Relaxed structures: RuC4O4

In RuC4O4, one C atom in 16 (site 1 of 2) was replaced by B, Si or P. All runs used one cell of 36 atoms, in which the atoms and the lattice relaxed.

RuC4O4 (Ibam), relaxed in r2SCAN+rVV10:
{"group": "Ibam", "cell": {"a": 6.769, "b": 13.974, "c": 5.726}, "sites": [["C", "8j", 0.1212, 0.1257, 0.5], ["C", "8j", 0.2423, 0.4403, 0.5], ["O", "8j", 0.0904, 0.4045, 0.5], ["O", "8j", 0.1924, 0.1998, 0.5], ["Ru", "4c", 0, 0, 0]]}

RuC4O4 (Ibam), relaxed in rVV10:
{"group": "Ibam", "cell": {"a": 6.822, "b": 13.982, "c": 5.849}, "sites": [["C", "8j", 0.1227, 0.1269, 0.5], ["C", "8j", 0.2415, 0.4394, 0.5], ["O", "8j", 0.0893, 0.4035, 0.5], ["O", "8j", 0.1951, 0.2014, 0.5], ["Ru", "4c", 0, 0, 0]]}

B substituting for C (site 1 of 2) in RuC4O4 (Ibam), 1 in 16, spin-polarized, relaxed in r2SCAN+rVV10:
36
Lattice="3.0697 6.8114 3.0079 -3.7886 7.0801 -2.7551 -6.8247 0.4561 5.7229" pbc="T T T"
C -0.758 1.793 0.007
O -1.2 2.843 0.012
C -4.766 5.204 0.143
O -1.018 5.809 0.09
C -2.093 6.207 0.101
Ru -3.874 6.93 0.109
C -5.49 7.959 0.082
B -2.964 8.808 0.134
O -2.445 9.915 0.159
O -2.645 1.531 2.819
O -6.55 5.971 2.947
C -4.566 9.02 2.928
O -5.089 10.03 2.909
O -5.389 3.134 2.971
O -2.547 4.418 2.964
C -2.988 5.468 2.969
O 0.203 5.645 3.04
C 1.265 6.054 3.016
C -5.516 6.456 2.959
Ru 3.057 6.808 3
Ru -3.754 7.248 2.97
C -1.96 8.007 2.951
C -8.839 8.28 3.006
O -0.895 8.412 2.956
O -7.781 8.707 3.023
O -2.245 11.013 3.205
O -4.797 12.857 3.164
O -5.149 4.475 5.765
C -4.631 5.487 5.816
Ru -3.727 7.214 5.849
C -5.431 8.145 5.839
O -6.416 8.715 5.835
C -2.017 6.31 5.885
C -2.834 8.93 5.91
O -6.297 11.534 6.042
C -6.794 12.557 6.009

B substituting for C (site 1 of 2) in RuC4O4 (Ibam), 1 in 16, spin-polarized, relaxed in rVV10:
36
Lattice="3.0723 6.8329 3.1212 -3.8161 7.072 -2.7652 -6.8873 0.505 5.8889" pbc="T T T"
C -0.781 1.795 -0.005
O -1.227 2.854 -0.006
C -5.546 8.01 0.13
C -4.783 5.253 0.219
O -1.029 5.806 0.193
C -2.101 6.241 0.19
Ru -3.891 7 0.178
B -2.962 8.902 0.174
O -2.432 10.012 0.185
O -2.707 1.557 2.858
O -0.929 8.446 3.045
C -4.618 9.037 3.029
O -5.133 10.062 2.969
O -5.419 3.188 3.057
O -2.556 4.397 3.124
C -3.017 5.449 3.127
O -6.641 5.978 3.099
C 1.232 6.054 3.149
C -5.591 6.452 3.108
Ru 3.049 6.813 3.12
Ru -3.805 7.247 3.116
C -1.998 8.024 3.07
O 0.155 5.658 3.19
C -8.925 8.319 3.159
O -7.859 8.756 3.167
O -2.252 11.066 3.381
O -4.86 12.86 3.403
O -5.228 4.504 5.951
C -4.701 5.523 6.021
C -5.497 8.212 6.019
O -6.491 8.787 5.985
C -2.055 6.335 6.122
Ru -3.778 7.264 6.066
C -2.867 8.996 6.116
C -6.873 12.585 6.319
O -6.358 11.562 6.379
